Relaxed structures: CrP

Biaxial strain was applied to CrP in the (001) plane. Positive strain is tensile. The atoms and the rest of the lattice relaxed, so that the only stress is the imposed one.

CrP (Pnma), relaxed in r2SCAN (VASP):
{"group": "Pnma", "cell": {"a": 5.316, "b": 3.06, "c": 5.892}, "sites": [["Cr", "4c", 0.0089, 0.25, 0.1889], ["P", "4c", 0.1828, 0.25, 0.5663]]}

CrP (Pnma), -0.75% biaxial strain in the (001) plane, relaxed in PBEsol (VASP):
{"group": "Pnma", "cell": {"a": 5.24, "b": 2.994, "c": 5.918}, "sites": [["Cr", "4c", 0.0083, 0.25, 0.1899], ["P", "4c", 0.1809, 0.25, 0.5631]]}

CrP (Pnma), -0.75% biaxial strain in the (001) plane, relaxed in r2SCAN (VASP):
{"group": "Pnma", "cell": {"a": 5.276, "b": 3.037, "c": 5.919}, "sites": [["Cr", "4c", 0.0085, 0.25, 0.1892], ["P", "4c", 0.1819, 0.25, 0.5654]]}

CrP (Pnma), -0.75% biaxial strain in the (001) plane, relaxed in LDA (CP2K):
{"group": "Pnma", "cell": {"a": 5.198, "b": 2.981, "c": 5.866}, "sites": [["Cr", "4c", 0.0082, 0.25, 0.1903], ["P", "4c", 0.1821, 0.25, 0.5639]]}

CrP (Pnma), +0.75% biaxial strain in the (001) plane, relaxed in PBEsol (VASP):
{"group": "Pnma", "cell": {"a": 5.32, "b": 3.04, "c": 5.861}, "sites": [["Cr", "4c", 0.0093, 0.25, 0.1891], ["P", "4c", 0.1823, 0.25, 0.5649]]}

CrP (Pnma), +0.75% biaxial strain in the (001) plane, relaxed in r2SCAN (VASP):
{"group": "Pnma", "cell": {"a": 5.356, "b": 3.083, "c": 5.866}, "sites": [["Cr", "4c", 0.0094, 0.25, 0.1885], ["P", "4c", 0.1839, 0.25, 0.5673]]}

CrP (Pnma), +0.75% biaxial strain in the (001) plane, relaxed in LDA (CP2K):
{"group": "Pnma", "cell": {"a": 5.277, "b": 3.026, "c": 5.809}, "sites": [["Cr", "4c", 0.0092, 0.25, 0.1895], ["P", "4c", 0.1836, 0.25, 0.5657]]}

CrP (Pnma), +1.5% biaxial strain in the (001) plane, relaxed in PBEsol (VASP):
{"group": "Pnma", "cell": {"a": 5.359, "b": 3.062, "c": 5.833}, "sites": [["Cr", "4c", 0.0097, 0.25, 0.1888], ["P", "4c", 0.1832, 0.25, 0.5659]]}

CrP (Pnma), +1.5% biaxial strain in the (001) plane, relaxed in r2SCAN (VASP):
{"group": "Pnma", "cell": {"a": 5.396, "b": 3.106, "c": 5.841}, "sites": [["Cr", "4c", 0.0098, 0.25, 0.1882], ["P", "4c", 0.185, 0.25, 0.5683]]}

CrP (Pnma), +1.5% biaxial strain in the (001) plane, relaxed in LDA (CP2K):
{"group": "Pnma", "cell": {"a": 5.316, "b": 3.048, "c": 5.781}, "sites": [["Cr", "4c", 0.0096, 0.25, 0.1892], ["P", "4c", 0.1846, 0.25, 0.5667]]}

CrP (Pnma), +1.5% biaxial strain in the (001) plane, other dimensions held, relaxed in PBEsol (VASP):
{"group": "Pnma", "cell": {"a": 5.359, "b": 3.062, "c": 5.889}, "sites": [["Cr", "4c", 0.0092, 0.25, 0.1895], ["P", "4c", 0.1838, 0.25, 0.5654]]}

CrP (Pnma), +1.5% biaxial strain in the (001) plane, other dimensions held, relaxed in r2SCAN (VASP):
{"group": "Pnma", "cell": {"a": 5.396, "b": 3.106, "c": 5.892}, "sites": [["Cr", "4c", 0.0092, 0.25, 0.1888], ["P", "4c", 0.1857, 0.25, 0.568]]}

CrP (Pnma), +1.5% biaxial strain in the (001) plane, other dimensions held, relaxed in LDA (CP2K):
{"group": "Pnma", "cell": {"a": 5.316, "b": 3.048, "c": 5.837}, "sites": [["Cr", "4c", 0.009, 0.25, 0.1899], ["P", "4c", 0.1853, 0.25, 0.5663]]}
